Crystal record: Sc4RuAg3 (P4/mmm)

The starting structure is a calculated one from the Alexandria database (agm005983276).

How was it computed?
VASP relaxed the cell in r2SCAN, with PBE PAW potentials (Sc_sv, Ru_pv, Ag), a 450 eV cutoff, Gaussian smearing of 0.1 eV. A copy was also relaxed with PBEsol (VASP), the machine-learned potential PET-OMat-S and r2SCAN-L (VASP).

Computing times, on virtual CPUs of a shared Intel Xeon server
Method | k-points | One run
r2SCAN (VASP) | 11×11×3 | not given
PBEsol (VASP) | 11×11×3 | not given
r2SCAN-L (VASP) | 11×11×3 | not given
revTPSS (VASP) | 11×11×3 | not given
PET-OMat-S | n/a | under 1 s on 1 CPU
PBEsol+DMFT (w2dynamics) | 10×10×2 | 8.3 min on 8 CPUs
One run is the wall time to compute the 8-atom cell from scratch, at fixed geometry with those k-points, plus any analysis of its bands, orbitals and charges, which differs between methods. DMFT's k-points and times are for primitive cells, which can have fewer atoms, and one run covers its bands and all the iterations of its loop.

r2SCAN-L is an orbital-free form of r2SCAN, which takes the density's Laplacian in place of the kinetic energy density. The density of states is a broadened average over interpolated bands, and can be 20% or more from the value at the Fermi level itself.

Where are the atoms?
{"space_group": "P4/mmm (No. 123)", "abc_angstrom": [3.309, 3.309, 13.903], "angles": [90, 90, 90], "sites": [["Sc", "2g", 0, 0, 0.1089], ["Sc", "2g", 0, 0, 0.3714], ["Ru", "1c", 0.5, 0.5, 0], ["Ag", "1d", 0.5, 0.5, 0.5], ["Ag", "2h", 0.5, 0.5, 0.2429]]}

What does the calculation predict?
Property | r2SCAN | PBEsol | PET-OMat-S | r2SCAN-L
Formation energy (eV/atom) | −0.403 | −0.388 | −0.387 | −0.346
Volume per atom (Å³) | 19.03 | 18.45 | 19.33 | 19.15
Bulk modulus (GPa) | 99 | 103 | 89 | n/a
Density of states at E_F (states/eV per atom) | 0.68 | 0.78 | n/a | 0.77
Shear modulus (GPa) | 38 | 39 | 36 | n/a
Debye temperature from elasticity (K) | 301 | 304 | 292 | n/a
Highest phonon at Γ (cm⁻¹) | n/a | 295 | 287 | n/a

It has no band gap in r2SCAN. Dynamical mean-field theory (PBEsol+DMFT in w2dynamics; U = 4.7 eV and J = 0.62 eV on Ru d) describes the paramagnet at 600 K. Such results depend on U and J. The paramagnet is a Fermi liquid. It has a mass enhancement of 1.0 and no large unscreened d moment.

What is known of its stability?
At 0 K, PBEsol finds no imaginary vibration at the zone centre.